Relaxed structures: CaLaAuCu

In CaLaAuCu, one Ca atom in 8 was replaced by Y or Eu. All runs used one cell of 32 atoms, in which the atoms and the lattice relaxed.

CaLaAuCu (F-43m), relaxed in PBEsol:
{"group": "F-43m", "cell": {"a": 7.197}, "sites": [["Au", "4c", 0.25, 0.25, 0.25], ["Ca", "4a", 0, 0, 0], ["Cu", "4d", 0.25, 0.25, 0.75], ["La", "4b", 0, 0, 0.5]]}

Y substituting for Ca in CaLaAuCu (F-43m), 1 in 8, relaxed in PBEsol:
{"group": "F-43m", "cell": {"a": 14.402}, "sites": [["Au", "16e", 0.1212, 0.1212, 0.8788], ["Au", "16e", 0.126, 0.126, 0.374], ["Ca", "4b", 0, 0, 0.5], ["Ca", "24g", 0.0005, 0.25, 0.75], ["Cu", "16e", 0.1198, 0.1198, 0.1198], ["Cu", "16e", 0.1258, 0.1258, 0.6258], ["La", "4c", 0.25, 0.25, 0.25], ["La", "4d", 0.25, 0.25, 0.75], ["La", "24f", 0, 0, 0.252], ["Y", "4a", 0, 0, 0]]}

Y substituting for Ca in CaLaAuCu (F-43m), 1 in 8, relaxed in r2SCAN:
{"group": "F-43m", "cell": {"a": 14.581}, "sites": [["Au", "16e", 0.1212, 0.1212, 0.8788], ["Au", "16e", 0.126, 0.126, 0.374], ["Ca", "4b", 0, 0, 0.5], ["Ca", "24g", 0.0005, 0.25, 0.75], ["Cu", "16e", 0.1198, 0.1198, 0.1198], ["Cu", "16e", 0.1257, 0.1257, 0.6257], ["La", "4c", 0.25, 0.25, 0.25], ["La", "4d", 0.25, 0.25, 0.75], ["La", "24f", 0, 0, 0.2518], ["Y", "4a", 0, 0, 0]]}

Eu substituting for Ca in CaLaAuCu (F-43m), 1 in 8, spin-polarized, relaxed in PBEsol:
{"group": "F-43m", "cell": {"a": 14.413}, "sites": [["Au", "16e", 0.1249, 0.1249, 0.3751], ["Au", "16e", 0.1256, 0.1256, 0.8744], ["Ca", "4b", 0, 0, 0.5], ["Ca", "24g", 0.0002, 0.25, 0.25], ["Cu", "16e", 0.1248, 0.1248, 0.6248], ["Cu", "16e", 0.1253, 0.1253, 0.1253], ["Eu", "4a", 0, 0, 0], ["La", "4c", 0.25, 0.25, 0.25], ["La", "4d", 0.25, 0.25, 0.75], ["La", "24f", 0, 0, 0.2504]]}

Eu substituting for Ca in CaLaAuCu (F-43m), 1 in 8, spin-polarized, relaxed in r2SCAN:
{"group": "F-43m", "cell": {"a": 14.598}, "sites": [["Au", "16e", 0.1249, 0.1249, 0.3751], ["Au", "16e", 0.126, 0.126, 0.874], ["Ca", "4b", 0, 0, 0.5], ["Ca", "24g", 0.0002, 0.25, 0.25], ["Cu", "16e", 0.1247, 0.1247, 0.6247], ["Cu", "16e", 0.1259, 0.1259, 0.1259], ["Eu", "4a", 0, 0, 0], ["La", "4c", 0.25, 0.25, 0.25], ["La", "4d", 0.25, 0.25, 0.75], ["La", "24f", 0, 0, 0.2506]]}
